Orthorhombic Cu3Se2 from first principles

Cu3Se2 was derived from Ni3S2 (Cmcm) by replacing S by Se, then replacing Ni by Cu.

Method
PBEsol: plane-wave DFT (GPAW), gave the structure
PET-OMat-S: machine-learned potential, relaxed for itself

Computing times, on virtual CPUs of a shared Intel Xeon server
Method | k-points | One run
PBEsol (GPAW) | 10×10×5 | 3 min on 8 CPUs
PET-OMat-S | n/a | under 1 s on 1 CPU
One run is the wall time to compute the 10-atom cell from scratch, at fixed geometry with those k-points, plus any analysis of its bands, orbitals and charges, which differs between methods.

A machine-learned potential finds that this structure, once disturbed, distorts and gains at least 40 meV per atom. The density of states is a broadened average over interpolated bands, and can be 20% or more from the value at the Fermi level itself.

Structure
data_Cu3Se2
_symmetry_space_group_name_H-M 'Cmcm'
_symmetry_Int_Tables_number 63
_cell_length_a 3.617
_cell_length_b 12.173
_cell_length_c 6.996
_cell_angle_alpha 90
_cell_angle_beta 90
_cell_angle_gamma 90
loop_
_atom_site_label
_atom_site_fract_x
_atom_site_fract_y
_atom_site_fract_z
Se1 0 0 0
Se2 0 0.7446 0.25
Cu1 0 0.5388 0.25
Cu2 0 0.3475 0.0685

Stability
At 0 K, PET-OMat-S finds it unstable, with imaginary vibration at the zone centre (down to 90i cm⁻¹).

Properties
Formation energy (eV/atom): PBEsol gives −0.057, PET-OMat-S gives −0.045
Volume per atom (Å³): PBEsol gives 15.40, PET-OMat-S gives 16.05
Bulk modulus (GPa): PET-OMat-S gives 91
Density of states at E_F (states/eV per atom): PBEsol gives 0.55

It has no band gap in PBEsol, and the states at the Fermi level are mainly Cu d and Se p.

Experiment
A sample of this composition has been made, with a cell that fits P-421m (quoted by Ralph et al., 2025).